Ag2ZnSiSeTe3 (Cm)

This crystal was modelled from Ag2CdSiSeTe3 (Cm) by rearranging the Se and Te atoms into a pattern of space group P1, then replacing Cd by Hg, then replacing Hg by Zn.

Method
VASP relaxed the cell in PBEsol, with PBE PAW potentials (Si, Zn, Se, Ag, Te), a 450 eV cutoff, Gaussian smearing of 0.02 eV. A copy was also relaxed with the hybrid HSE06 (VASP) and the machine-learned potential PET-MAD-S 1.6+D3(BJ).

Computing times, on virtual CPUs of a shared Intel Xeon server
Method | k-points | One run
PBEsol (VASP) | 5×5×5 | not given
r2SCAN (VASP) | 5×5×5 | not given
TASK (GPAW) | 5×5×5 | 5.3 min on 4 CPUs
revPBE0 (VASP) | 3×3×3 | not given
HSE06 (VASP) | 3×3×3 | not given
PET-MAD-S 1.6+D3(BJ) | n/a | under 1 s on 1 CPU
One run is the wall time to compute the 8-atom cell from scratch, at fixed geometry with those k-points, plus any analysis of its bands, orbitals and charges, which differs between methods. Semilocal runs correct the energies, forces and stresses of HSE06 (VASP) for a coarse k-mesh, and a single run's time leaves them out.

Spin-orbit coupling is left out of the properties listed below, though the crystal holds Te. The HSE06 k-mesh is coarse, which can put its gap about 0.05 eV off.

Structure
data_Ag2ZnSiSeTe3
_symmetry_space_group_name_H-M 'Cm'
_symmetry_Int_Tables_number 8
_cell_length_a 8.339
_cell_length_b 8.468
_cell_length_c 7.493
_cell_angle_alpha 90
_cell_angle_beta 123.36
_cell_angle_gamma 90
loop_
_atom_site_label
_atom_site_fract_x
_atom_site_fract_y
_atom_site_fract_z
Si1 0.5173 0 0.5027
Te1 0.1217 0.2589 0.743
Ag1 0.0079 0.2649 0.0218
Zn1 0.0006 0 0.5035
Se1 0.638 0 0.2867
Te2 0.1503 0 0.2643

Properties
Property | PBEsol | HSE06 | PET-MAD-S 1.6+D3(BJ)
Band gap (eV) | 0.13 | 0.97 | n/a
Formation energy (eV/atom) | −0.149 | −0.310 | −0.237
Volume per atom (Å³) | 27.62 | 28.64 | 27.84
Bulk modulus (GPa) | 52 | n/a | 50
Shear modulus (GPa) | 17 | n/a | 17

The PBEsol gap is so narrow that the bands may be crossed or inverted. revPBE0 typically makes a semiconductor's gap 0.6 eV too wide. The hybrid revPBE0 in the program VASP disagrees on the band gap, giving 1.59 eV.

Stability
At 0 K, PBEsol finds no imaginary vibration at the zone centre.